Relaxed structures: ZrSiO4

Hydrostatic pressure was applied to ZrSiO4. The atoms and the lattice relaxed at each pressure.

ZrSiO4 (I41/amd), at 5 GPa, relaxed in PBEsol (VASP):
{"group": "I4_1/amd", "origin": 2, "cell": {"a": 6.563, "c": 5.957}, "sites": [["O", "16h", 0, 0.0646, 0.6942], ["Si", "4a", 0, 0.25, 0.875], ["Zr", "4b", 0, 0.25, 0.375]]}

ZrSiO4 (I41/amd), at 5 GPa, relaxed in PBE (Quantum ESPRESSO):
{"group": "I4_1/amd", "origin": 2, "cell": {"a": 6.617, "c": 5.995}, "sites": [["O", "16h", 0, 0.0652, 0.6951], ["Si", "4a", 0, 0.25, 0.875], ["Zr", "4b", 0, 0.25, 0.375]]}

ZrSiO4 (I41/amd), at 10 GPa, relaxed in PBEsol (VASP):
{"group": "I4_1/amd", "origin": 2, "cell": {"a": 6.514, "c": 5.928}, "sites": [["O", "16h", 0, 0.064, 0.6945], ["Si", "4a", 0, 0.25, 0.875], ["Zr", "4b", 0, 0.25, 0.375]]}

ZrSiO4 (I41/amd), at 10 GPa, relaxed in PBE (Quantum ESPRESSO):
{"group": "I4_1/amd", "origin": 2, "cell": {"a": 6.564, "c": 5.966}, "sites": [["O", "16h", 0, 0.0645, 0.6954], ["Si", "4a", 0, 0.25, 0.875], ["Zr", "4b", 0, 0.25, 0.375]]}

ZrSiO4 (I41/amd), at 20 GPa, relaxed in PBEsol (VASP):
{"group": "I4_1/amd", "origin": 2, "cell": {"a": 6.432, "c": 5.873}, "sites": [["O", "16h", 0, 0.063, 0.6947], ["Si", "4a", 0, 0.25, 0.875], ["Zr", "4b", 0, 0.25, 0.375]]}

ZrSiO4 (I41/amd), at 20 GPa, relaxed in PBE (Quantum ESPRESSO):
{"group": "I4_1/amd", "origin": 2, "cell": {"a": 6.475, "c": 5.91}, "sites": [["O", "16h", 0, 0.0633, 0.6957], ["Si", "4a", 0, 0.25, 0.875], ["Zr", "4b", 0, 0.25, 0.375]]}
